Tetragonal TiWN from first principles

TiWN was derived from ZrWN (P4/nmm; itself made from NbCrN by substitution) by replacing Zr by Ti.

How was it computed?
VASP relaxed the cell in PBEsol, with PBE PAW potentials (N, Ti_sv, W_sv), a 520 eV cutoff, Gaussian smearing of 0.1 eV. A copy was also relaxed with the machine-learned potential PET-OMAD-S.

Computing times, on virtual CPUs of a shared server
Method | k-points | One run
PBEsol (VASP) | 13×13×4 | 2.9 min on 1 CPU
r2SCAN (VASP) | 13×13×4 | 2.8 min on 2 CPUs
PET-OMAD-S | n/a | under 1 s on 1 CPU
One run is the wall time to compute the 6-atom cell from scratch, at fixed geometry with those k-points, plus any analysis of its bands, orbitals and charges, which differs between methods.

The cell's proportions changed by 24% as it relaxed. The plasma energy is the unscreened one, from the bands' slopes on the Fermi surface, which was sampled on a fine grid of its own, and not on the k-mesh. It is not the plasmon's energy, which is shifted by transitions between bands. Among metals that have been measured, Drude fits to optical data mostly come within 10% of such values for simple and noble metals. They are up to about 40% lower for transition metals and their compounds, and lower still for strongly correlated ones. The mean over directions is a root mean square, and can be far from the value in any one direction: here the values in the basal plane and along c differ by a factor of up to 2.6. Spin-orbit coupling can matter with W: in tests on metals with 5d elements, it lowered the plasma energy by 5% typically and 17% at most. The product ρλ of resistivity and mean free path follows from the Fermi surface alone, which was sampled on a fine grid of its own, and not on the k-mesh. It assumes one mean free path λ for all electrons, and gives neither ρ nor λ by itself. The smaller it is, the less resistivity a thin film's or wire's surfaces add. As a guide to real films it is rough: among metals that have been measured, fits to resistivity against thickness match it for some, and are larger for most, at times tenfold. The mean over directions is a harmonic one, and can be far from the value in any one direction: here the values in the basal plane and along c differ by a factor of up to 7.0. Spin-orbit coupling can matter with W: in tests on W and Pt, it raised ρλ by 10 to 25%.

Where are the atoms?
The crystal is tetragonal, P4/nmm (No. 129, origin choice 1), with a = 3.022 Å, c = 7.706 Å. Its sites are N 2c (0, 1/2, 0.122); Ti 2c (0, 1/2, 0.397); W 2c (1/2, 0, 0.167).

What does the calculation predict?
Method | Formation energy (eV/atom) | Volume per atom (Å³) | Drude plasma energy (mean over directions), in eV | Resistivity times mean free path, ρλ (mean over directions), in 10⁻¹⁶ Ω m²
PBEsol | −0.409 | 11.73 | 5.24 | 7.87
PET-OMAD-S | −0.432 | 11.81 | n/a | n/a

It has no band gap in PBEsol, and the states at the Fermi level are mainly Ti d and W d.

What is known of its stability?
At 0 K, PET-OMAD-S finds no imaginary vibration in a supercell of 24 atoms.